Relaxed structures from a DFT study of As on Ga's site in GaP (F-43m)

They can include metastable forms and reference structures, such as a clean host or a free molecule. Learned potentials proposed many of the starting structures, and made any amorphous part.

A periodic cell (AsGa63P64, charge -1, atomic moments summing to 0.5 μB), relaxed in r2SCAN:
128
Lattice="-10.904 0 10.904 0 10.904 10.904 -10.904 10.904 0" pbc="T T T"
As -10.502 10.464 0.4
Ga -5.46 2.736 2.724
Ga -0.016 2.754 2.735
P -4.092 4.095 4.092
P -6.822 6.825 4.082
P -9.547 9.551 4.085
P -12.277 12.272 4.092
Ga -8.181 2.736 5.445
Ga -5.456 5.463 5.448
Ga -8.186 8.188 5.449
Ga -2.725 2.735 5.457
Ga -16.351 10.897 5.458
Ga -10.907 10.908 5.452
Ga -10.898 16.347 5.453
P -6.812 4.095 6.812
P -9.541 6.817 6.817
P -4.088 6.82 6.816
P -12.268 9.542 6.816
P -6.815 9.542 6.818
P -14.989 12.273 6.819
P -9.541 12.268 6.816
P -12.266 14.997 6.825
Ga -5.446 2.735 8.178
Ga -13.624 5.438 8.185
Ga -8.179 5.454 8.178
Ga -2.719 5.468 8.186
Ga -10.905 8.18 8.178
Ga -5.449 8.185 8.183
Ga -13.629 10.906 8.179
Ga -8.178 10.906 8.18
Ga -10.9 13.632 8.182
P -9.546 4.094 9.533
P -12.265 6.818 9.543
P -6.811 6.812 9.543
P -14.992 9.542 9.54
P -9.541 9.541 9.544
P -4.09 9.547 9.543
P -17.714 12.273 9.531
P -12.266 12.269 9.543
P -6.817 12.269 9.543
P -14.983 14.997 9.541
P -9.542 15 9.542
P -12.263 17.743 9.547
Ga -8.165 2.757 10.886
Ga -10.901 5.452 10.907
Ga -13.63 8.18 10.904
Ga -8.174 8.177 10.904
Ga -2.767 8.168 10.919
Ga -16.356 10.907 10.901
Ga -10.903 10.906 10.905
Ga -5.453 10.905 10.909
Ga -13.627 13.632 10.908
Ga -8.18 13.635 10.903
Ga -16.355 16.347 10.91
Ga -10.904 16.368 10.905
P -12.274 4.093 12.262
P -14.991 6.816 12.268
P -9.539 6.818 12.269
P -12.263 9.54 12.268
P -6.817 9.539 12.272
P -17.721 9.55 12.262
P -14.992 12.268 12.267
P -9.541 12.269 12.268
P -4.102 12.285 12.264
P -17.711 14.994 12.267
P -12.267 15 12.267
P -6.823 15.003 12.268
P -15.008 17.697 12.273
P -9.555 17.754 12.254
P -20.354 12.382 12.352
P -12.449 20.355 12.421
Ga -8.181 5.446 13.628
Ga -13.629 5.454 13.629
Ga -16.358 8.187 13.623
Ga -10.904 8.177 13.634
Ga -13.628 10.906 13.63
Ga -8.176 10.909 13.632
Ga -16.352 13.631 13.636
Ga -10.905 13.634 13.629
Ga -13.632 16.353 13.641
Ga -8.196 16.381 13.613
Ga -16.357 19.077 13.632
Ga -19.058 10.925 13.653
Ga -2.798 10.926 13.67
Ga -10.938 19.074 13.661
P -12.264 6.813 14.998
P -14.99 9.543 14.994
P -9.537 9.54 14.992
P -17.686 12.269 15.026
P -12.265 12.269 14.992
P -6.812 12.269 14.997
P -20.445 14.993 15
P -14.99 14.986 15.003
P -9.541 15.002 14.985
P -17.722 17.712 14.992
P -12.269 17.685 15.029
P -15.014 20.439 15.016
Ga -13.625 8.185 16.359
Ga -16.328 10.908 16.385
Ga -10.899 10.904 16.356
Ga -19.077 13.63 16.359
Ga -13.625 13.626 16.372
Ga -10.909 16.331 16.383
Ga -16.354 16.356 16.359
Ga -19.081 19.077 16.356
Ga -13.631 19.075 16.361
P -12.265 9.548 17.721
P -9.545 12.285 17.707
P -17.709 14.986 17.722
P -12.253 14.966 17.747
P -20.441 17.698 17.706
P -14.986 17.71 17.726
P -17.697 20.439 17.699
P -14.961 12.251 17.752
Ga -10.891 8.17 19.047
Ga -8.138 10.927 19.011
Ga -16.341 13.626 19.087
Ga -10.934 13.574 19.141
Ga -19.072 16.352 19.08
Ga -16.351 19.074 19.081
Ga -13.563 10.937 19.151
P -20.289 20.357 20.268
P -17.682 17.684 20.443
P -14.966 14.966 20.459
P -12.162 12.179 20.553
Ga -13.573 13.574 21.779
Ga -16.329 16.331 21.804
Ga -19.05 19.072 21.775

A periodic cell (AsGa63P64, charge +1, atomic moments summing to 0.5 μB), relaxed in r2SCAN:
128
Lattice="-10.904 0 10.904 0 10.904 10.904 -10.904 10.904 0" pbc="T T T"
Ga -2.748 2.747 0.037
Ga -5.452 5.449 0.01
Ga -8.153 8.155 0.019
Ga -5.459 2.731 2.734
Ga -8.174 5.45 2.729
Ga -2.733 5.46 2.734
Ga -5.449 8.173 2.73
Ga -8.163 10.875 2.741
Ga -2.766 0.022 2.765
Ga -0.034 2.75 2.75
Ga -10.885 8.155 2.751
P -4.09 4.09 4.09
P -6.815 6.815 4.089
P -9.545 9.541 4.098
P -12.271 12.265 4.101
Ga -8.17 2.731 5.445
Ga -2.73 8.172 5.448
Ga -5.451 0.002 5.453
Ga -2.733 2.731 5.459
Ga -10.894 5.449 5.452
Ga -0.008 5.448 5.453
Ga -5.452 5.453 5.452
Ga -13.63 8.177 5.457
Ga -8.174 8.173 5.455
Ga -10.906 10.905 5.466
Ga -5.452 10.889 5.452
Ga -8.179 13.628 5.456
P -6.814 4.09 6.814
P -9.541 6.816 6.816
P -4.089 6.815 6.815
P -12.268 9.537 6.818
P -6.818 9.538 6.819
P -14.992 12.265 6.817
P -9.539 12.268 6.817
P -12.269 14.989 6.818
Ga -8.139 0.022 8.138
Ga -10.867 2.746 8.156
Ga -5.445 2.731 8.171
Ga -2.73 5.449 8.174
Ga -13.63 5.452 8.178
Ga -8.17 5.46 8.171
Ga -16.352 8.177 8.178
Ga -10.902 8.178 8.18
Ga -5.456 8.172 8.174
Ga -0.02 8.152 8.15
Ga -13.628 10.905 8.18
Ga -8.18 10.903 8.181
Ga -2.74 10.872 8.164
Ga -10.906 13.628 8.18
Ga -5.455 13.628 8.18
Ga -8.178 16.351 8.179
P -9.539 4.102 9.54
P -12.27 6.814 9.538
P -6.815 6.815 9.543
P -14.99 9.537 9.539
P -9.541 9.54 9.541
P -4.099 9.539 9.544
P -17.707 12.265 9.537
P -12.266 12.266 9.542
P -6.817 12.268 9.539
P -14.99 14.989 9.54
P -9.539 14.989 9.54
P -12.265 17.713 9.543
Ga -8.153 2.75 10.87
Ga -5.451 5.448 10.896
Ga -10.904 5.467 10.904
Ga -13.628 8.178 10.905
Ga -8.18 8.178 10.903
Ga -2.754 8.152 10.883
Ga -16.341 10.904 10.902
Ga -10.904 10.903 10.904
Ga -5.466 10.904 10.905
Ga -13.628 13.628 10.902
Ga -8.18 13.628 10.906
Ga -10.904 16.344 10.903
As -10.901 21.792 10.907
P -12.268 4.103 12.269
P -14.992 6.816 12.267
P -9.537 6.814 12.271
P -17.71 9.541 12.263
P -12.267 9.54 12.267
P -6.817 9.537 12.269
P -20.418 12.313 12.293
P -14.991 12.268 12.269
P -9.541 12.266 12.267
P -4.101 12.264 12.271
P -17.717 14.991 12.27
P -12.268 14.989 12.269
P -6.818 14.989 12.269
P -14.998 17.711 12.272
P -9.544 17.713 12.264
P -12.348 20.395 12.341
Ga -8.178 5.452 13.63
Ga -10.905 8.178 13.628
Ga -5.456 8.177 13.63
Ga -13.628 10.903 13.627
Ga -8.179 10.905 13.629
Ga -16.352 13.628 13.629
Ga -10.902 13.628 13.628
Ga -13.629 16.351 13.629
P -12.265 6.815 14.993
P -14.989 9.538 14.989
P -9.539 9.537 14.991
P -17.72 12.268 14.992
P -12.269 12.268 14.991
P -6.815 12.264 14.992
P -20.442 14.99 14.995
P -14.992 14.99 14.994
P -9.539 14.989 14.99
P -17.718 17.714 14.994
P -12.271 17.712 14.998
P -15.002 20.437 15.003
Ga -10.903 10.904 16.341
Ga -8.177 8.177 16.352
Ga -13.628 13.628 16.353
Ga -16.355 16.352 16.356
P -12.263 9.539 17.709
P -14.99 12.267 17.722
P -9.537 12.264 17.706
P -17.718 14.99 17.72
P -12.268 14.989 17.72
P -20.44 17.711 17.714
P -14.993 17.714 17.719
P -17.709 20.437 17.71
P -12.285 12.301 20.427
P -14.992 14.989 20.443
P -17.714 17.712 20.441
P -20.37 20.396 20.366

A periodic cell (AsGa26P27), relaxed in r2SCAN:
54
Lattice="-8.178 0 8.178 0 8.178 8.178 -8.178 8.178 0" pbc="T T T"
Ga -2.725 2.762 0.056
Ga -5.436 2.75 2.744
Ga -8.147 5.452 2.764
Ga -10.909 8.23 2.795
P -4.071 4.109 4.108
P -6.798 6.838 4.093
P -9.513 9.575 4.108
Ga -13.562 8.228 5.449
Ga -8.125 2.76 5.455
Ga -10.89 5.456 5.466
Ga -5.45 5.468 5.462
Ga -8.174 8.184 5.457
Ga -10.884 10.927 5.474
P -6.789 4.095 6.84
P -9.53 6.818 6.826
P -4.086 6.829 6.824
P -6.808 9.549 6.822
P -12.249 9.574 6.845
P -9.525 12.292 6.833
As -0.613 7.541 7.568
Ga -13.589 5.453 8.211
Ga -8.171 5.454 8.186
Ga -10.9 8.183 8.182
Ga -5.45 8.188 8.187
Ga -13.697 10.838 8.235
Ga -8.174 10.911 8.182
Ga -10.954 13.598 8.202
P -15.135 9.417 9.403
P -9.534 9.549 9.548
P -12.303 12.233 9.546
P -6.806 12.276 9.549
P -9.517 4.096 9.569
P -12.263 6.84 9.561
P -6.804 6.818 9.552
P -4.085 9.548 9.563
P -9.627 14.949 9.646
Ga -13.709 8.241 10.826
Ga -16.3 10.841 10.841
Ga -10.894 5.469 10.909
Ga -8.169 8.188 10.906
Ga -10.912 10.907 10.903
Ga -13.624 13.625 10.91
P -12.307 9.549 12.227
P -14.988 12.236 12.234
P -9.53 6.83 12.272
P -6.794 9.547 12.272
P -9.54 12.256 12.275
P -12.253 14.994 12.282
Ga -10.957 8.204 13.577
Ga -13.63 10.908 13.623
Ga -16.332 13.6 13.584
P -9.592 9.607 14.947
P -14.887 14.948 14.912
P -12.258 12.257 14.996

A periodic cell (AsGa26P27, charge -2), relaxed in r2SCAN:
54
Lattice="-8.178 0 8.178 0 8.178 8.178 -8.178 8.178 0" pbc="T T T"
Ga -2.701 2.693 0.013
Ga -0.11 2.733 2.818
Ga -5.456 8.213 2.788
P -4.113 4.104 4.071
P -6.854 6.809 4.055
P -9.639 9.497 4.081
Ga -2.734 2.742 5.445
Ga -5.466 5.498 5.437
Ga -8.211 8.177 5.42
Ga -2.65 8.157 5.537
Ga -8.188 13.642 5.494
P -12.264 9.509 6.728
P -6.85 4.124 6.754
P -9.572 6.789 6.789
P -4.071 6.795 6.834
P -6.833 9.528 6.795
P -9.578 12.299 6.829
As -7.502 0.533 8.005
Ga -5.705 2.483 7.986
Ga -10.924 8.185 8.139
Ga -8.199 10.917 8.145
Ga -8.196 5.446 8.166
Ga -5.46 8.165 8.158
Ga -10.912 13.625 8.298
P -12.341 12.166 9.4
P -9.532 15.082 9.425
P -12.313 6.85 9.524
P -6.817 6.786 9.534
P -9.559 9.54 9.517
P -4.103 9.528 9.538
P -6.855 12.309 9.51
P -9.573 4.103 9.563
P -14.479 10.208 10.198
Ga -13.636 13.501 10.84
Ga -8.288 13.716 10.815
Ga -10.911 16.244 10.829
Ga -10.942 5.497 10.895
Ga -8.183 8.178 10.88
Ga -10.972 10.919 10.854
Ga -5.482 10.93 10.857
P -6.819 9.552 12.233
P -9.567 12.274 12.193
P -12.296 14.931 12.182
P -9.532 6.814 12.271
P -15.039 12.287 12.321
P -12.161 9.496 12.35
Ga -5.424 8.136 13.53
Ga -13.625 10.885 13.598
Ga -8.213 10.949 13.562
Ga -10.931 13.609 13.578
P -14.971 15.035 14.903
P -9.432 9.559 15.011
P -12.26 12.247 14.995
Ga -13.656 13.655 16.312

A periodic cell (AsGa63P64, charge -1, atomic moments summing to 0.5 μB), relaxed in r2SCAN:
128
Lattice="-10.904 0 10.904 0 10.904 10.904 -10.904 10.904 0" pbc="T T T"
Ga -2.724 2.738 0.015
Ga -5.459 2.734 2.724
Ga -10.928 8.17 2.762
Ga -13.683 10.929 2.808
P -4.089 4.092 4.09
P -6.817 6.82 4.086
P -9.544 9.544 4.085
P -12.262 12.283 4.102
Ga -8.176 2.733 5.443
Ga -8.183 8.184 5.448
Ga -5.467 10.903 5.435
Ga -5.449 5.46 5.45
Ga -10.906 10.903 5.451
Ga -13.624 13.64 5.462
P -6.809 4.094 6.811
P -9.539 6.812 6.815
P -4.082 6.82 6.82
P -12.27 9.539 6.815
P -6.813 9.537 6.815
P -14.994 12.269 6.811
P -9.539 12.264 6.817
P -12.267 15.002 6.825
Ga -18.995 10.923 8.123
Ga -10.886 2.738 8.179
Ga -8.177 5.449 8.18
Ga -10.904 8.175 8.174
Ga -5.447 8.183 8.187
Ga -13.631 10.907 8.175
Ga -8.177 10.9 8.177
Ga -16.343 13.641 8.18
Ga -10.9 13.633 8.178
Ga -5.448 13.623 8.175
Ga -13.607 16.386 8.198
P -9.528 4.085 9.548
P -12.264 6.81 9.54
P -6.814 6.813 9.54
P -14.989 9.537 9.538
P -9.542 9.537 9.542
P -17.703 12.285 9.542
P -12.266 12.27 9.541
P -6.815 12.263 9.542
P -14.981 15.005 9.539
P -9.54 14.996 9.543
P -4.082 9.542 9.551
P -12.25 17.763 9.557
As -0.29 10.523 10.614
Ga -10.903 5.445 10.902
Ga -19.04 8.171 10.876
Ga -13.631 8.172 10.902
Ga -8.175 8.176 10.905
Ga -16.355 10.903 10.898
Ga -10.904 10.905 10.902
Ga -5.45 10.903 10.909
Ga -19.119 13.585 10.932
Ga -13.629 13.635 10.905
Ga -8.178 13.63 10.901
Ga -16.376 16.331 10.91
Ga -5.444 16.34 10.896
Ga -10.902 16.371 10.901
Ga -13.656 19.075 10.946
P -20.517 12.21 12.191
P -12.258 4.086 12.276
P -14.993 6.808 12.265
P -9.538 6.811 12.265
P -17.717 9.543 12.263
P -12.265 9.537 12.263
P -6.814 9.539 12.272
P -14.989 12.265 12.265
P -9.542 12.268 12.267
P -4.094 12.272 12.277
P -17.734 14.969 12.258
P -12.263 14.999 12.264
P -6.823 14.999 12.266
P -15.025 17.681 12.266
P -9.547 17.751 12.258
P -12.445 20.362 12.463
Ga -13.625 5.45 13.629
Ga -16.357 8.182 13.623
Ga -10.901 8.174 13.628
Ga -19.134 10.926 13.574
Ga -13.629 10.901 13.627
Ga -8.176 10.907 13.632
Ga -21.778 13.585 13.589
Ga -16.367 13.621 13.627
Ga -10.906 13.634 13.628
Ga -19.083 16.339 13.625
Ga -13.64 16.348 13.632
Ga -8.19 16.377 13.617
Ga -16.355 19.071 13.63
P -12.263 6.811 14.993
P -14.99 9.538 14.992
P -9.538 9.538 14.99
P -17.738 12.244 14.969
P -12.264 12.263 14.989
P -6.812 12.27 14.993
P -20.452 14.968 14.973
P -14.997 14.979 14.994
P -9.539 14.999 14.984
P -17.721 17.707 14.987
P -12.267 17.687 15.009
P -15.016 20.435 15.018
Ga -19.083 13.62 16.34
Ga -21.798 16.33 16.335
Ga -13.62 8.182 16.359
Ga -10.896 10.906 16.356
Ga -13.63 13.623 16.357
Ga -10.907 16.342 16.364
Ga -16.357 16.35 16.355
Ga -19.078 19.072 16.352
Ga -13.627 19.073 16.354
Ga -16.354 21.794 16.351
P -12.255 9.545 17.722
P -15.009 12.258 17.7
P -9.526 12.272 17.715
P -17.717 14.976 17.712
P -12.262 14.983 17.718
P -20.439 17.683 17.685
P -14.986 17.706 17.72
P -17.689 20.435 17.691
Ga -13.637 10.91 19.073
Ga -19.076 16.348 19.071
Ga -13.625 16.343 19.084
Ga -21.765 19.075 19.05
Ga -16.352 19.072 19.079
P -20.244 20.354 20.263
P -12.327 12.343 20.383
P -14.99 14.982 20.448
P -17.699 17.689 20.44

A periodic cell (AsGa26P27, charge -1, atomic moments summing to 0.5 μB), relaxed in r2SCAN:
54
Lattice="-8.178 0 8.178 0 8.178 8.178 -8.178 8.178 0" pbc="T T T"
As -0.56 0.512 0.604
P -9.522 9.493 4.046
P -4.069 4.045 4.06
P -6.812 6.773 4.051
Ga -5.432 5.422 5.41
Ga -8.171 8.144 5.424
Ga -2.701 8.119 5.447
Ga -10.874 10.85 5.415
Ga -5.445 10.883 5.443
P -6.781 4.062 6.786
P -9.528 6.777 6.793
P -4.071 6.756 6.804
P -12.244 9.492 6.766
P -6.805 9.496 6.797
P -9.519 12.221 6.775
Ga -13.561 10.881 8.114
Ga -10.92 13.513 8.143
Ga -8.156 5.426 8.156
Ga -10.899 8.149 8.157
Ga -5.434 8.143 8.161
Ga -8.172 10.873 8.161
P -9.529 4.086 9.525
P -12.261 6.778 9.514
P -6.792 6.776 9.528
P -9.524 9.494 9.526
P -4.075 9.498 9.526
P -12.26 12.199 9.537
P -6.8 12.231 9.514
P -14.877 9.655 9.574
P -9.682 14.777 9.626
Ga -8.161 2.744 10.905
Ga -10.891 5.44 10.886
Ga -13.615 8.14 10.872
Ga -8.161 8.145 10.899
Ga -10.889 10.846 10.902
Ga -5.443 10.862 10.871
Ga -8.173 13.544 10.899
Ga -13.611 13.588 10.9
Ga -10.925 16.288 10.908
P -9.516 6.773 12.264
P -12.261 9.492 12.276
P -6.772 9.488 12.251
P -9.525 12.199 12.28
P -14.979 12.262 12.28
P -12.282 14.947 12.283
Ga -8.114 10.857 13.599
Ga -10.903 13.586 13.615
Ga -16.272 13.66 13.679
Ga -13.67 16.241 13.67
P -9.578 9.602 14.931
P -12.286 12.261 14.984
P -15.082 15.081 15.075
Ga -10.922 10.916 16.347
Ga -13.687 13.665 16.272

A periodic cell (AsGa26P27, charge -1, atomic moments summing to 0.4 μB), relaxed in r2SCAN:
54
Lattice="-8.178 0 8.178 0 8.178 8.178 -8.178 8.178 0" pbc="T T T"
Ga -2.766 2.765 0.014
As -0.251 0.078 0.326
P -9.569 9.569 4.044
P -4.131 4.137 4.078
P -6.883 6.849 4.057
Ga -2.742 2.762 5.415
Ga -5.51 5.501 5.432
Ga -8.227 8.219 5.439
Ga -2.75 8.199 5.474
Ga -5.495 10.95 5.458
P -6.84 4.121 6.807
P -4.139 6.831 6.821
P -9.582 6.853 6.812
P -12.286 9.581 6.774
P -6.866 9.579 6.815
P -9.573 12.315 6.79
Ga -5.445 2.764 8.148
Ga -2.821 5.411 8.166
Ga -8.211 5.492 8.168
Ga -10.949 8.231 8.169
Ga -5.498 8.216 8.178
Ga -8.23 10.958 8.178
P -9.58 4.142 9.537
P -6.852 6.847 9.545
P -12.311 6.864 9.53
P -9.58 9.58 9.544
P -4.131 9.573 9.544
P -12.328 12.267 9.545
P -6.86 12.326 9.529
P -14.948 9.707 9.562
P -9.841 14.819 9.714
Ga -8.202 2.791 10.892
Ga -10.945 5.508 10.897
Ga -5.486 5.481 10.907
Ga -13.672 8.235 10.892
Ga -8.215 8.222 10.911
Ga -2.813 8.195 10.93
Ga -10.95 10.935 10.92
Ga -5.499 10.951 10.889
Ga -8.263 13.612 10.93
P -9.569 6.849 12.276
P -12.305 9.563 12.297
P -6.825 9.565 12.264
P -9.572 12.246 12.324
P -15.032 12.31 12.275
P -12.312 15.009 12.279
Ga -8.158 5.53 13.65
Ga -5.468 8.167 13.617
Ga -10.945 13.656 13.633
Ga -8.186 10.887 13.651
P -9.584 9.589 15.018
P -12.307 12.302 15.007
P -15.004 15.097 14.964
Ga -13.689 13.71 16.308

A periodic cell (AsGa26P27, charge +2), relaxed in HSE06:
54
Lattice="-8.178 0 8.178 0 8.178 8.178 -8.178 8.178 0" pbc="T T T"
Ga -2.753 2.756 0.047
Ga -5.433 5.433 0.058
Ga -2.741 0.05 2.743
Ga -5.442 2.721 2.734
Ga -8.117 5.431 2.748
Ga -2.731 5.436 2.733
Ga -0.048 2.753 2.751
Ga -5.424 8.12 2.756
P -4.086 4.077 4.092
P -6.81 6.812 4.114
P -9.531 9.535 4.107
Ga -5.435 0.05 5.435
Ga -2.731 2.721 5.449
Ga -8.129 2.756 5.424
Ga -5.443 5.435 5.449
Ga -0.056 5.434 5.432
Ga -2.757 8.123 5.421
Ga -10.9 5.473 5.457
Ga -8.175 8.178 5.47
Ga -5.468 10.903 5.465
P -6.821 4.103 6.822
P -9.539 6.818 6.817
P -4.108 6.816 6.815
P -12.252 9.534 6.825
P -6.815 9.54 6.818
P -9.538 12.243 6.817
Ga -5.427 2.753 8.132
Ga -2.744 5.434 8.123
As -8.18 0.018 8.177
Ga -8.178 5.473 8.178
Ga -10.887 8.178 8.18
Ga -5.469 8.179 8.176
Ga -8.177 10.889 8.179
P -9.535 4.104 9.535
P -12.244 6.814 9.544
P -6.816 6.818 9.539
P -9.539 9.539 9.54
P -4.102 9.534 9.533
P -6.812 12.24 9.544
P -9.531 14.99 9.538
P -14.981 9.541 9.554
P -12.261 12.279 9.555
Ga -5.458 5.472 10.898
Ga -8.18 8.178 10.886
Ga -10.892 10.903 10.888
P -9.542 6.815 12.246
P -6.822 9.534 12.252
P -12.269 9.567 12.265
P -14.979 12.278 12.273
P -9.558 12.279 12.26
P -12.266 14.994 12.266
P -9.552 9.546 14.979
P -12.275 12.279 14.978
P -14.998 14.991 15.001

A periodic cell (AsGa26P27, charge +1, net moment 1 μB), relaxed in HSE06:
54
Lattice="-8.178 0 8.178 0 8.178 8.178 -8.178 8.178 0" pbc="T T T"
Ga -2.736 2.737 0.041
Ga -5.43 5.44 0.012
Ga -5.456 2.745 2.722
Ga -0.037 2.745 2.742
Ga -8.166 5.441 2.746
Ga -2.732 5.452 2.728
Ga -5.443 8.148 2.734
Ga -2.768 0.033 2.766
P -4.088 4.091 4.09
P -6.82 6.816 4.098
P -9.543 9.543 4.104
Ga -5.412 0.033 5.41
Ga -8.137 2.737 5.442
Ga -0.016 5.439 5.428
Ga -5.449 5.452 5.446
Ga -2.731 8.141 5.447
Ga -2.723 2.742 5.455
Ga -10.897 5.456 5.459
Ga -8.178 8.184 5.461
Ga -5.456 10.899 5.458
P -6.817 4.105 6.818
P -9.54 6.82 6.815
P -4.101 6.815 6.821
P -12.252 9.543 6.813
P -6.818 9.544 6.818
P -9.535 12.274 6.822
Ga -5.436 2.745 8.14
Ga -2.752 5.438 8.163
Ga -8.179 5.47 8.177
Ga -10.895 8.184 8.178
Ga -5.462 8.184 8.178
Ga -8.178 10.905 8.177
As -8.166 16.315 8.19
P -9.537 4.104 9.539
P -12.258 6.817 9.535
P -6.816 6.82 9.54
P -9.538 9.544 9.538
P -4.105 9.543 9.544
P -14.982 9.575 9.549
P -6.822 12.276 9.534
P -12.271 12.259 9.552
P -9.625 14.97 9.614
Ga -5.46 5.458 10.896
Ga -8.178 8.184 10.893
Ga -10.899 10.899 10.9
P -9.536 6.814 12.255
P -12.263 9.54 12.271
P -6.811 9.543 12.251
P -14.983 12.259 12.263
P -9.546 12.256 12.275
P -12.267 14.972 12.267
P -14.918 14.97 14.912
P -9.536 9.551 15
P -12.258 12.256 14.987

A periodic cell (AsGa26P27), relaxed in HSE06:
54
Lattice="-8.178 0 8.178 0 8.178 8.178 -8.178 8.178 0" pbc="T T T"
Ga -2.703 2.699 0.035
Ga -0.026 2.73 2.725
Ga -5.477 2.78 2.701
Ga -5.462 8.171 2.713
Ga -2.807 0.036 2.795
P -4.097 4.112 4.084
P -6.836 6.823 4.08
P -9.555 9.559 4.106
Ga -5.382 0.038 5.373
Ga -5.462 5.472 5.445
Ga -8.146 2.697 5.476
Ga -2.714 2.776 5.461
Ga -2.696 8.147 5.481
Ga -8.186 8.192 5.455
P -6.815 4.102 6.814
P -9.549 6.817 6.809
P -4.098 6.815 6.828
P -12.248 9.561 6.8
P -6.822 9.557 6.816
P -9.532 12.321 6.825
Ga -5.45 2.732 8.151
Ga -8.179 5.468 8.174
Ga -2.763 5.451 8.213
Ga -10.901 8.194 8.17
Ga -5.465 8.19 8.179
Ga -8.182 10.933 8.173
As -8.125 16.194 8.231
P -9.539 4.105 9.539
P -12.271 6.82 9.52
P -6.813 6.816 9.546
P -14.999 9.586 9.529
P -9.538 9.557 9.534
P -12.282 12.234 9.546
P -6.836 12.33 9.519
P -4.118 9.558 9.551
P -9.741 14.968 9.701
Ga -10.91 5.47 10.897
Ga -8.176 8.192 10.894
Ga -10.905 10.894 10.917
Ga -13.635 13.616 10.901
Ga -8.231 13.64 10.922
P -6.803 9.559 12.241
P -9.525 6.813 12.258
P -12.253 9.506 12.282
P -14.991 12.234 12.253
P -9.528 12.226 12.299
P -12.267 14.961 12.268
Ga -13.617 10.895 13.629
Ga -16.32 13.631 13.598
Ga -10.9 13.611 13.632
P -14.828 14.971 14.799
P -12.233 12.226 15.005
P -9.477 9.496 15.061
Ga -13.609 13.637 16.305

A periodic cell (AsGa26P27, charge -1, net moment 1 μB), relaxed in HSE06:
54
Lattice="-8.178 0 8.178 0 8.178 8.178 -8.178 8.178 0" pbc="T T T"
As -7.772 7.661 0.398
P -4.107 4.122 4.072
P -6.84 6.84 4.075
P -9.574 9.564 4.081
Ga -2.727 2.78 5.447
Ga -5.473 5.486 5.44
Ga -8.201 8.201 5.44
P -6.834 4.101 6.788
P -9.558 6.823 6.798
P -4.098 6.838 6.806
P -12.27 9.567 6.782
P -6.831 9.561 6.805
P -9.544 12.329 6.814
Ga -5.474 2.741 8.143
Ga -8.191 5.459 8.164
Ga -2.78 5.467 8.199
Ga -10.914 8.202 8.156
Ga -5.464 8.198 8.172
Ga -8.191 10.938 8.165
P -9.565 4.1 9.522
P -12.277 6.837 9.517
P -6.83 6.825 9.528
P -9.55 9.562 9.526
P -4.121 9.589 9.524
P -12.296 12.242 9.535
P -6.85 12.339 9.506
P -14.951 9.595 9.575
P -9.744 14.942 9.704
Ga -8.21 2.737 10.878
Ga -5.473 5.447 10.886
Ga -10.912 5.484 10.885
Ga -13.611 8.202 10.92
Ga -8.184 8.198 10.895
Ga -2.826 8.222 10.931
Ga -10.913 10.91 10.918
Ga -5.493 10.965 10.864
Ga -8.236 13.639 10.927
P -6.833 9.59 12.239
P -15.001 12.24 12.241
P -12.289 14.981 12.248
P -9.548 6.838 12.262
P -12.231 9.526 12.302
P -9.538 12.228 12.306
Ga -5.422 8.226 13.533
Ga -8.156 5.468 13.582
Ga -13.616 10.909 13.621
Ga -10.918 13.617 13.615
Ga -10.825 8.231 13.711
Ga -8.234 10.84 13.696
P -14.822 14.943 14.797
P -12.226 12.226 14.996
P -9.393 9.42 15.146
Ga -10.839 10.839 16.302
Ga -13.601 13.634 16.3

A periodic cell (AsGa26P27, charge -2), relaxed in HSE06:
54
Lattice="-8.178 0 8.178 0 8.178 8.178 -8.178 8.178 0" pbc="T T T"
Ga -5.446 2.802 2.685
Ga -10.877 8.189 2.752
P -4.076 4.131 4.082
P -6.832 6.859 4.064
P -9.524 9.599 4.076
Ga -5.304 0.159 5.417
Ga -5.47 5.495 5.437
Ga -8.191 8.22 5.445
Ga -8.151 2.706 5.494
Ga -2.699 2.769 5.461
Ga -10.896 5.445 5.478
Ga -0.138 5.667 5.636
P -6.801 4.114 6.828
P -9.527 6.836 6.828
P -4.094 6.835 6.81
P -6.812 9.565 6.824
P -12.237 9.653 6.873
P -9.591 12.302 6.869
As -8.297 15.63 7.664
Ga -13.517 5.463 8.142
Ga -10.781 2.635 8.2
Ga -8.177 5.463 8.202
Ga -2.807 5.451 8.246
Ga -10.894 8.217 8.181
Ga -5.444 8.201 8.187
Ga -8.179 10.944 8.171
Ga -13.701 10.91 8.292
P -15.145 9.503 9.412
P -12.274 6.875 9.549
P -6.815 12.352 9.502
P -9.651 15.014 9.544
P -9.51 4.076 9.573
P -6.798 6.829 9.565
P -9.526 9.583 9.557
P -4.074 9.557 9.56
P -12.335 12.285 9.614
Ga -13.727 8.295 10.817
Ga -10.894 5.484 10.87
Ga -8.161 8.206 10.909
Ga -16.216 10.902 10.9
Ga -10.923 10.93 10.929
Ga -8.226 13.69 10.882
Ga -13.673 13.646 11.028
P -9.571 6.868 12.236
P -6.775 9.594 12.244
P -12.319 9.567 12.257
P -9.514 12.262 12.29
P -12.209 15.023 12.286
P -15.104 12.329 12.35
Ga -10.931 8.232 13.606
Ga -13.654 10.978 13.621
P -14.425 14.677 14.478
P -9.448 9.406 15.011
P -12.155 12.172 15.033
